Relaxed structures: Ga5AlP4As2

A uniaxial stress strained Ga5AlP4As2 along [11-20]. Positive strain is tensile. The atoms and the rest of the lattice relaxed, so that the only stress is the imposed one.

Ga5AlP4As2 (P3m1), relaxed in HSE06 (our DFT code):
{"group": "P3m1", "cell": {"a": 3.912, "c": 19.496}, "sites": [["Al", "1b", "1/3", "2/3", 0.2286], ["As", "1b", "1/3", "2/3", 0.6107], ["As", "1c", "2/3", "1/3", 0.3903], ["Ga", "1a", 0, 0, 0.4374], ["Ga", "1a", 0, 0, 0.5639], ["Ga", "1b", "1/3", "2/3", 0.099], ["Ga", "1c", "2/3", "1/3", 0.7724], ["Ga", "1c", "2/3", "1/3", 0.8995], ["P", "1a", 0, 0, 0.0553], ["P", "1a", 0, 0, 0.9424], ["P", "1b", "1/3", "2/3", 0.7296], ["P", "1c", "2/3", "1/3", 0.271]]}

Ga5AlP4As2 (P3m1), relaxed in WC (GPAW):
{"group": "P3m1", "cell": {"a": 3.916, "c": 19.494}, "sites": [["Al", "1b", "1/3", "2/3", 0.2285], ["As", "1b", "1/3", "2/3", 0.6105], ["As", "1c", "2/3", "1/3", 0.3905], ["Ga", "1a", 0, 0, 0.4377], ["Ga", "1a", 0, 0, 0.5635], ["Ga", "1b", "1/3", "2/3", 0.0994], ["Ga", "1c", "2/3", "1/3", 0.7729], ["Ga", "1c", "2/3", "1/3", 0.8991], ["P", "1a", 0, 0, 0.0555], ["P", "1a", 0, 0, 0.9422], ["P", "1b", "1/3", "2/3", 0.73], ["P", "1c", "2/3", "1/3", 0.2702]]}

Ga5AlP4As2 (P3m1), relaxed in MS-PBEl (VASP):
{"group": "P3m1", "cell": {"a": 3.92, "c": 19.56}, "sites": [["Al", "1b", "1/3", "2/3", 0.228], ["As", "1b", "1/3", "2/3", 0.6107], ["As", "1c", "2/3", "1/3", 0.3896], ["Ga", "1a", 0, 0, 0.4365], ["Ga", "1a", 0, 0, 0.5636], ["Ga", "1b", "1/3", "2/3", 0.0993], ["Ga", "1c", "2/3", "1/3", 0.774], ["Ga", "1c", "2/3", "1/3", 0.9001], ["P", "1a", 0, 0, 0.0552], ["P", "1a", 0, 0, 0.9428], ["P", "1b", "1/3", "2/3", 0.7303], ["P", "1c", "2/3", "1/3", 0.2699]]}

Ga5AlP4As2 (P3m1), relaxed in LDA (CP2K):
{"group": "P3m1", "cell": {"a": 3.867, "c": 19.244}, "sites": [["Al", "1b", "1/3", "2/3", 0.2278], ["As", "1b", "1/3", "2/3", 0.6102], ["As", "1c", "2/3", "1/3", 0.3913], ["Ga", "1a", 0, 0, 0.438], ["Ga", "1a", 0, 0, 0.5637], ["Ga", "1b", "1/3", "2/3", 0.0989], ["Ga", "1c", "2/3", "1/3", 0.7729], ["Ga", "1c", "2/3", "1/3", 0.8991], ["P", "1a", 0, 0, 0.0556], ["P", "1a", 0, 0, 0.9416], ["P", "1b", "1/3", "2/3", 0.7307], ["P", "1c", "2/3", "1/3", 0.2701]]}

Ga5AlP4As2 (P3m1), -2% uniaxial strain along [11-20], relaxed in HSE06 (our DFT code):
{"group": "Cm", "cell": {"a": 6.816, "b": 3.834, "c": 19.541, "beta": 90.4}, "sites": [["Al", "2a", 0.1672, 0.5, 0.7717], ["As", "2a", 0.169, 0.5, 0.389], ["As", "2a", 0.3311, 0, 0.6099], ["Ga", "2a", 0.0004, 0, 0.4363], ["Ga", "2a", 0.1661, 0.5, 0.9009], ["Ga", "2a", 0.3327, 0, 0.2274], ["Ga", "2a", 0.3337, 0, 0.1007], ["Ga", "2a", 0.4998, 0.5, 0.5624], ["P", "2a", 0.002, 0, 0.0574], ["P", "2a", 0.1644, 0.5, 0.2706], ["P", "2a", 0.3357, 0, 0.7288], ["P", "2a", 0.4979, 0.5, 0.9449]]}

Ga5AlP4As2 (P3m1), -2% uniaxial strain along [11-20], relaxed in PBEsol (our DFT code):
{"group": "Cm", "cell": {"a": 6.786, "b": 3.816, "c": 19.45, "beta": 90.44}, "sites": [["Al", "2a", 0.1674, 0.5, 0.7722], ["As", "2a", 0.1693, 0.5, 0.3892], ["As", "2a", 0.3308, 0, 0.6092], ["Ga", "2a", 0.0006, 0, 0.4364], ["Ga", "2a", 0.166, 0.5, 0.9011], ["Ga", "2a", 0.3326, 0, 0.2271], ["Ga", "2a", 0.3338, 0, 0.1011], ["Ga", "2a", 0.4995, 0.5, 0.5618], ["P", "2a", 0.0021, 0, 0.0581], ["P", "2a", 0.1643, 0.5, 0.2698], ["P", "2a", 0.3361, 0, 0.7292], ["P", "2a", 0.4977, 0.5, 0.9448]]}

Ga5AlP4As2 (P3m1), -2% uniaxial strain along [11-20], relaxed in r2SCAN (our DFT code):
{"group": "Cm", "cell": {"a": 6.801, "b": 3.825, "c": 19.487, "beta": 90.41}, "sites": [["Al", "2a", 0.1672, 0.5, 0.7719], ["As", "2a", 0.1691, 0.5, 0.3894], ["As", "2a", 0.331, 0, 0.6093], ["Ga", "2a", 0.0004, 0, 0.4364], ["Ga", "2a", 0.166, 0.5, 0.9008], ["Ga", "2a", 0.3327, 0, 0.2272], ["Ga", "2a", 0.3338, 0, 0.1011], ["Ga", "2a", 0.4996, 0.5, 0.562], ["P", "2a", 0.002, 0, 0.058], ["P", "2a", 0.1645, 0.5, 0.2702], ["P", "2a", 0.3358, 0, 0.729], ["P", "2a", 0.4979, 0.5, 0.9448]]}

Ga5AlP4As2 (P3m1), -2% uniaxial strain along [11-20], relaxed in WC (GPAW):
{"group": "Cm", "cell": {"a": 6.828, "b": 3.838, "c": 19.546, "beta": 90.45}, "sites": [["Al", "2a", 0.1675, 0.5, 0.7717], ["As", "2a", 0.1694, 0.5, 0.3893], ["As", "2a", 0.3307, 0, 0.6098], ["Ga", "2a", 0.0007, 0, 0.4367], ["Ga", "2a", 0.1659, 0.5, 0.9005], ["Ga", "2a", 0.3325, 0, 0.2269], ["Ga", "2a", 0.3339, 0, 0.1011], ["Ga", "2a", 0.4994, 0.5, 0.5621], ["P", "2a", 0.0022, 0, 0.0576], ["P", "2a", 0.1641, 0.5, 0.2702], ["P", "2a", 0.3362, 0, 0.7295], ["P", "2a", 0.4976, 0.5, 0.9448]]}

Ga5AlP4As2 (P3m1), -2% uniaxial strain along [11-20], relaxed in LDA (CP2K):
{"group": "Cm", "cell": {"a": 6.74, "b": 3.79, "c": 19.291, "beta": 90.43}, "sites": [["Al", "2a", 0.1674, 0.5, 0.7724], ["As", "2a", 0.1694, 0.5, 0.3895], ["As", "2a", 0.3307, 0, 0.609], ["Ga", "2a", 0.0007, 0, 0.4365], ["Ga", "2a", 0.166, 0.5, 0.901], ["Ga", "2a", 0.3325, 0, 0.2269], ["Ga", "2a", 0.3338, 0, 0.1011], ["Ga", "2a", 0.4994, 0.5, 0.5617], ["P", "2a", 0.0021, 0, 0.0582], ["P", "2a", 0.1642, 0.5, 0.2694], ["P", "2a", 0.336, 0, 0.7297], ["P", "2a", 0.4978, 0.5, 0.9446]]}

Ga5AlP4As2 (P3m1), -1% uniaxial strain along [11-20], relaxed in HSE06 (our DFT code):
{"group": "Cm", "cell": {"a": 6.796, "b": 3.873, "c": 19.518, "beta": 90.19}, "sites": [["Al", "2a", 0.1673, 0.5, 0.7716], ["As", "2a", 0.1686, 0.5, 0.3891], ["As", "2a", 0.3317, 0, 0.6098], ["Ga", "2a", 0.0009, 0, 0.4362], ["Ga", "2a", 0.1663, 0.5, 0.901], ["Ga", "2a", 0.3324, 0, 0.2275], ["Ga", "2a", 0.3337, 0, 0.1006], ["Ga", "2a", 0.4993, 0.5, 0.5625], ["P", "2a", 0.0011, 0, 0.0575], ["P", "2a", 0.1649, 0.5, 0.2705], ["P", "2a", 0.3349, 0, 0.7289], ["P", "2a", 0.4989, 0.5, 0.9448]]}

Ga5AlP4As2 (P3m1), -1% uniaxial strain along [11-20], relaxed in PBEsol (our DFT code):
{"group": "Cm", "cell": {"a": 6.765, "b": 3.855, "c": 19.427, "beta": 90.23}, "sites": [["Al", "2a", 0.1668, 0.5, 0.7721], ["As", "2a", 0.1676, 0.5, 0.3894], ["As", "2a", 0.3323, 0, 0.6091], ["Ga", "2a", 0, 0, 0.5619], ["Ga", "2a", 0.1663, 0.5, 0.9011], ["Ga", "2a", 0.3333, 0, 0.2272], ["Ga", "2a", 0.3335, 0, 0.101], ["Ga", "2a", 0.4999, 0.5, 0.4363], ["P", "2a", 0.001, 0, 0.0582], ["P", "2a", 0.1658, 0.5, 0.2697], ["P", "2a", 0.3345, 0, 0.7293], ["P", "2a", 0.4989, 0.5, 0.9447]]}

Ga5AlP4As2 (P3m1), -1% uniaxial strain along [11-20], relaxed in r2SCAN (our DFT code):
{"group": "Cm", "cell": {"a": 6.781, "b": 3.865, "c": 19.465, "beta": 90.21}, "sites": [["Al", "2a", 0.1668, 0.5, 0.7717], ["As", "2a", 0.1676, 0.5, 0.3895], ["As", "2a", 0.3323, 0, 0.6092], ["Ga", "2a", 0.1663, 0.5, 0.9008], ["Ga", "2a", 0.3332, 0, 0.2273], ["Ga", "2a", 0.3335, 0, 0.101], ["Ga", "2a", 0.5, 0.5, 0.4363], ["Ga", "2a", 0.5, 0.5, 0.5621], ["P", "2a", 0.0009, 0, 0.058], ["P", "2a", 0.1658, 0.5, 0.2701], ["P", "2a", 0.3344, 0, 0.7291], ["P", "2a", 0.499, 0.5, 0.9447]]}

Ga5AlP4As2 (P3m1), -1% uniaxial strain along [11-20], relaxed in WC (GPAW):
{"group": "Cm", "cell": {"a": 6.806, "b": 3.877, "c": 19.52, "beta": 90.23}, "sites": [["Al", "2a", 0.1671, 0.5, 0.7716], ["As", "2a", 0.1681, 0.5, 0.3894], ["As", "2a", 0.332, 0, 0.6096], ["Ga", "2a", 0.0004, 0, 0.4366], ["Ga", "2a", 0.1663, 0.5, 0.9005], ["Ga", "2a", 0.3329, 0, 0.227], ["Ga", "2a", 0.3336, 0, 0.101], ["Ga", "2a", 0.4996, 0.5, 0.5622], ["P", "2a", 0.0012, 0, 0.0577], ["P", "2a", 0.1653, 0.5, 0.2701], ["P", "2a", 0.3348, 0, 0.7297], ["P", "2a", 0.4988, 0.5, 0.9447]]}

Ga5AlP4As2 (P3m1), -1% uniaxial strain along [11-20], relaxed in LDA (CP2K):
{"group": "Cm", "cell": {"a": 6.719, "b": 3.829, "c": 19.267, "beta": 90.21}, "sites": [["Al", "2a", 0.1672, 0.5, 0.7723], ["As", "2a", 0.1682, 0.5, 0.3896], ["As", "2a", 0.3319, 0, 0.6089], ["Ga", "2a", 0.0005, 0, 0.4364], ["Ga", "2a", 0.1663, 0.5, 0.9011], ["Ga", "2a", 0.3327, 0, 0.227], ["Ga", "2a", 0.3336, 0, 0.101], ["Ga", "2a", 0.4995, 0.5, 0.5619], ["P", "2a", 0.0011, 0, 0.0583], ["P", "2a", 0.1653, 0.5, 0.2693], ["P", "2a", 0.3348, 0, 0.7298], ["P", "2a", 0.4988, 0.5, 0.9445]]}

Ga5AlP4As2 (P3m1), +1% uniaxial strain along [11-20], relaxed in HSE06 (our DFT code):
{"group": "Cm", "cell": {"a": 6.755, "b": 3.951, "c": 19.474, "beta": 90.2}, "sites": [["Al", "2a", 0.3339, 0, 0.7713], ["As", "2a", 0.1652, 0.5, 0.6096], ["As", "2a", 0.335, 0, 0.3894], ["Ga", "2a", 0.0007, 0, 0.436], ["Ga", "2a", 0.1659, 0.5, 0.2277], ["Ga", "2a", 0.1671, 0.5, 0.1005], ["Ga", "2a", 0.3329, 0, 0.901], ["Ga", "2a", 0.4995, 0.5, 0.5627], ["P", "2a", 0.0011, 0, 0.0577], ["P", "2a", 0.1681, 0.5, 0.7291], ["P", "2a", 0.3318, 0, 0.2704], ["P", "2a", 0.4988, 0.5, 0.9446]]}

Ga5AlP4As2 (P3m1), +1% uniaxial strain along [11-20], relaxed in PBEsol (our DFT code):
{"group": "Cm", "cell": {"a": 6.722, "b": 3.933, "c": 19.378, "beta": 90.24}, "sites": [["Al", "2a", 0.3336, 0, 0.7718], ["As", "2a", 0.1655, 0.5, 0.6089], ["As", "2a", 0.3345, 0, 0.3897], ["Ga", "2a", 0.0001, 0, 0.4361], ["Ga", "2a", 0.1664, 0.5, 0.2274], ["Ga", "2a", 0.167, 0.5, 0.1008], ["Ga", "2a", 0.3329, 0, 0.9012], ["Ga", "2a", 0.4998, 0.5, 0.5622], ["P", "2a", 0.0011, 0, 0.0584], ["P", "2a", 0.1679, 0.5, 0.7296], ["P", "2a", 0.3323, 0, 0.2696], ["P", "2a", 0.4988, 0.5, 0.9444]]}

Ga5AlP4As2 (P3m1), +1% uniaxial strain along [11-20], relaxed in r2SCAN (our DFT code):
{"group": "Cm", "cell": {"a": 6.741, "b": 3.943, "c": 19.42, "beta": 90.21}, "sites": [["Al", "2a", 0.3336, 0, 0.7715], ["As", "2a", 0.1656, 0.5, 0.6089], ["As", "2a", 0.3344, 0, 0.3898], ["Ga", "2a", 0.0001, 0, 0.4362], ["Ga", "2a", 0.1664, 0.5, 0.2275], ["Ga", "2a", 0.167, 0.5, 0.1009], ["Ga", "2a", 0.3329, 0, 0.9009], ["Ga", "2a", 0.4999, 0.5, 0.5623], ["P", "2a", 0.001, 0, 0.0582], ["P", "2a", 0.1678, 0.5, 0.7294], ["P", "2a", 0.3324, 0, 0.27], ["P", "2a", 0.4989, 0.5, 0.9445]]}

Ga5AlP4As2 (P3m1), +1% uniaxial strain along [11-20], relaxed in WC (GPAW):
{"group": "Cm", "cell": {"a": 6.761, "b": 3.956, "c": 19.468, "beta": 90.23}, "sites": [["Al", "2a", 0.334, 0, 0.7713], ["As", "2a", 0.1651, 0.5, 0.6094], ["As", "2a", 0.335, 0, 0.3897], ["Ga", "2a", 0.0006, 0, 0.4364], ["Ga", "2a", 0.166, 0.5, 0.2272], ["Ga", "2a", 0.1671, 0.5, 0.1008], ["Ga", "2a", 0.3328, 0, 0.9007], ["Ga", "2a", 0.4995, 0.5, 0.5624], ["P", "2a", 0.0012, 0, 0.0579], ["P", "2a", 0.1683, 0.5, 0.7299], ["P", "2a", 0.3318, 0, 0.2699], ["P", "2a", 0.4987, 0.5, 0.9444]]}

Ga5AlP4As2 (P3m1), +1% uniaxial strain along [11-20], relaxed in LDA (CP2K):
{"group": "Cm", "cell": {"a": 6.677, "b": 3.906, "c": 19.22, "beta": 90.23}, "sites": [["Al", "2a", 0.3338, 0, 0.772], ["As", "2a", 0.1652, 0.5, 0.6086], ["As", "2a", 0.3349, 0, 0.3899], ["Ga", "2a", 0.0006, 0, 0.4362], ["Ga", "2a", 0.1661, 0.5, 0.2272], ["Ga", "2a", 0.1671, 0.5, 0.1008], ["Ga", "2a", 0.3328, 0, 0.9011], ["Ga", "2a", 0.4995, 0.5, 0.5621], ["P", "2a", 0.0012, 0, 0.0585], ["P", "2a", 0.1681, 0.5, 0.73], ["P", "2a", 0.332, 0, 0.2692], ["P", "2a", 0.4988, 0.5, 0.9442]]}

Ga5AlP4As2 (P3m1), +2% uniaxial strain along [11-20], relaxed in HSE06 (our DFT code):
{"group": "Cm", "cell": {"a": 6.735, "b": 3.99, "c": 19.452, "beta": 90.42}, "sites": [["Al", "2a", 0.3343, 0, 0.7712], ["As", "2a", 0.1639, 0.5, 0.6095], ["As", "2a", 0.3363, 0, 0.3895], ["Ga", "2a", 0.001, 0, 0.4359], ["Ga", "2a", 0.1654, 0.5, 0.2278], ["Ga", "2a", 0.1675, 0.5, 0.1004], ["Ga", "2a", 0.3323, 0, 0.901], ["Ga", "2a", 0.4991, 0.5, 0.5628], ["P", "2a", 0.0023, 0, 0.0577], ["P", "2a", 0.1695, 0.5, 0.7292], ["P", "2a", 0.3307, 0, 0.2703], ["P", "2a", 0.4977, 0.5, 0.9445]]}

Ga5AlP4As2 (P3m1), +2% uniaxial strain along [11-20], relaxed in PBEsol (our DFT code):
{"group": "Cm", "cell": {"a": 6.701, "b": 3.971, "c": 19.353, "beta": 90.47}, "sites": [["Al", "2a", 0.3341, 0, 0.7716], ["As", "2a", 0.1642, 0.5, 0.6088], ["As", "2a", 0.3358, 0, 0.3898], ["Ga", "2a", 0.0005, 0, 0.4361], ["Ga", "2a", 0.1659, 0.5, 0.2275], ["Ga", "2a", 0.1674, 0.5, 0.1007], ["Ga", "2a", 0.3323, 0, 0.9012], ["Ga", "2a", 0.4995, 0.5, 0.5623], ["P", "2a", 0.0022, 0, 0.0585], ["P", "2a", 0.1694, 0.5, 0.7297], ["P", "2a", 0.3311, 0, 0.2695], ["P", "2a", 0.4975, 0.5, 0.9443]]}

Ga5AlP4As2 (P3m1), +2% uniaxial strain along [11-20], relaxed in r2SCAN (our DFT code):
{"group": "Cm", "cell": {"a": 6.721, "b": 3.982, "c": 19.398, "beta": 90.43}, "sites": [["Al", "2a", 0.334, 0, 0.7714], ["As", "2a", 0.1643, 0.5, 0.6088], ["As", "2a", 0.3358, 0, 0.3899], ["Ga", "2a", 0.0006, 0, 0.4361], ["Ga", "2a", 0.1659, 0.5, 0.2276], ["Ga", "2a", 0.1674, 0.5, 0.1008], ["Ga", "2a", 0.3324, 0, 0.9009], ["Ga", "2a", 0.4995, 0.5, 0.5624], ["P", "2a", 0.0021, 0, 0.0583], ["P", "2a", 0.1692, 0.5, 0.7295], ["P", "2a", 0.3311, 0, 0.2699], ["P", "2a", 0.4978, 0.5, 0.9444]]}

Ga5AlP4As2 (P3m1), +2% uniaxial strain along [11-20], relaxed in WC (GPAW):
{"group": "Cm", "cell": {"a": 6.738, "b": 3.995, "c": 19.442, "beta": 90.48}, "sites": [["Al", "2a", 0.3346, 0, 0.7712], ["As", "2a", 0.1636, 0.5, 0.6093], ["As", "2a", 0.3365, 0, 0.3898], ["Ga", "2a", 0.0012, 0, 0.4363], ["Ga", "2a", 0.1653, 0.5, 0.2273], ["Ga", "2a", 0.1676, 0.5, 0.1007], ["Ga", "2a", 0.3322, 0, 0.9007], ["Ga", "2a", 0.4989, 0.5, 0.5625], ["P", "2a", 0.0025, 0, 0.058], ["P", "2a", 0.1698, 0.5, 0.73], ["P", "2a", 0.3304, 0, 0.2698], ["P", "2a", 0.4973, 0.5, 0.9443]]}

Ga5AlP4As2 (P3m1), +2% uniaxial strain along [11-20], relaxed in LDA (CP2K):
{"group": "Cm", "cell": {"a": 6.656, "b": 3.945, "c": 19.197, "beta": 90.46}, "sites": [["Al", "2a", 0.3343, 0, 0.7719], ["As", "2a", 0.1637, 0.5, 0.6085], ["As", "2a", 0.3365, 0, 0.3901], ["Ga", "2a", 0.0012, 0, 0.4361], ["Ga", "2a", 0.1654, 0.5, 0.2273], ["Ga", "2a", 0.1676, 0.5, 0.1008], ["Ga", "2a", 0.3322, 0, 0.9012], ["Ga", "2a", 0.4989, 0.5, 0.5622], ["P", "2a", 0.0024, 0, 0.0586], ["P", "2a", 0.1695, 0.5, 0.7301], ["P", "2a", 0.3306, 0, 0.2691], ["P", "2a", 0.4975, 0.5, 0.9441]]}

Ga5AlP4As2 (P3m1), +2% uniaxial strain along [11-20], other dimensions held, relaxed in HSE06 (our DFT code):
{"group": "Cm", "cell": {"a": 6.776, "b": 3.99, "c": 19.497, "beta": 90.0}, "sites": [["Al", "2a", 0.3336, 0, 0.2289], ["As", "2a", 0.1647, 0.5, 0.3905], ["As", "2a", 0.3351, 0, 0.6104], ["Ga", "2a", 0.1662, 0.5, 0.7722], ["Ga", "2a", 0.1669, 0.5, 0.8996], ["Ga", "2a", 0.3333, 0, 0.0989], ["Ga", "2a", 0.4999, 0.5, 0.4371], ["Ga", "2a", 0.4999, 0.5, 0.5642], ["P", "2a", 0.0016, 0, 0.9423], ["P", "2a", 0.1686, 0.5, 0.2708], ["P", "2a", 0.3315, 0, 0.7296], ["P", "2a", 0.4986, 0.5, 0.0554]]}

Ga5AlP4As2 (P3m1), +2% uniaxial strain along [11-20], other dimensions held, relaxed in PBEsol (our DFT code):
{"group": "Cm", "cell": {"a": 6.744, "b": 3.971, "c": 19.402, "beta": 90.0}, "sites": [["Al", "2a", 0.3336, 0, 0.2284], ["As", "2a", 0.1646, 0.5, 0.3912], ["As", "2a", 0.3352, 0, 0.6102], ["Ga", "2a", 0.1661, 0.5, 0.7725], ["Ga", "2a", 0.1669, 0.5, 0.8993], ["Ga", "2a", 0.3334, 0, 0.0987], ["Ga", "2a", 0.4998, 0.5, 0.4377], ["Ga", "2a", 0.5, 0.5, 0.564], ["P", "2a", 0.0017, 0, 0.9416], ["P", "2a", 0.1688, 0.5, 0.2704], ["P", "2a", 0.3313, 0, 0.7305], ["P", "2a", 0.4987, 0.5, 0.0556]]}

Ga5AlP4As2 (P3m1), +2% uniaxial strain along [11-20], other dimensions held, relaxed in r2SCAN (our DFT code):
{"group": "Cm", "cell": {"a": 6.761, "b": 3.982, "c": 19.443, "beta": 90.0}, "sites": [["Al", "2a", 0.3336, 0, 0.2287], ["As", "2a", 0.1647, 0.5, 0.3911], ["As", "2a", 0.3352, 0, 0.6101], ["Ga", "2a", 0, 0, 0.564], ["Ga", "2a", 0.1662, 0.5, 0.7724], ["Ga", "2a", 0.1669, 0.5, 0.8992], ["Ga", "2a", 0.3333, 0, 0.0991], ["Ga", "2a", 0.4998, 0.5, 0.4376], ["P", "2a", 0.0016, 0, 0.9418], ["P", "2a", 0.1686, 0.5, 0.2705], ["P", "2a", 0.3315, 0, 0.73], ["P", "2a", 0.4987, 0.5, 0.0556]]}

Ga5AlP4As2 (P3m1), +2% uniaxial strain along [11-20], other dimensions held, relaxed in WC (GPAW):
{"group": "Cm", "cell": {"a": 6.784, "b": 3.995, "c": 19.494, "beta": 90.0}, "sites": [["Al", "2a", 0.3338, 0, 0.2288], ["As", "2a", 0.1645, 0.5, 0.3907], ["As", "2a", 0.3353, 0, 0.6102], ["Ga", "2a", 0, 0, 0.5638], ["Ga", "2a", 0.1661, 0.5, 0.7726], ["Ga", "2a", 0.1669, 0.5, 0.8993], ["Ga", "2a", 0.3334, 0, 0.0993], ["Ga", "2a", 0.4998, 0.5, 0.4374], ["P", "2a", 0.0018, 0, 0.9421], ["P", "2a", 0.1688, 0.5, 0.27], ["P", "2a", 0.3312, 0, 0.7301], ["P", "2a", 0.4985, 0.5, 0.0556]]}

Ga5AlP4As2 (P3m1), +2% uniaxial strain along [11-20], other dimensions held, relaxed in LDA (CP2K):
{"group": "Cm", "cell": {"a": 6.699, "b": 3.945, "c": 19.243, "beta": 90.0}, "sites": [["Al", "2a", 0.3337, 0, 0.2282], ["As", "2a", 0.1645, 0.5, 0.3915], ["As", "2a", 0.3351, 0, 0.6099], ["Ga", "2a", 0.1661, 0.5, 0.7726], ["Ga", "2a", 0.1669, 0.5, 0.8993], ["Ga", "2a", 0.3336, 0, 0.0988], ["Ga", "2a", 0.4998, 0.5, 0.4378], ["Ga", "2a", 0.4999, 0.5, 0.5639], ["P", "2a", 0.0017, 0, 0.9414], ["P", "2a", 0.1687, 0.5, 0.2699], ["P", "2a", 0.3313, 0, 0.7308], ["P", "2a", 0.4988, 0.5, 0.0558]]}
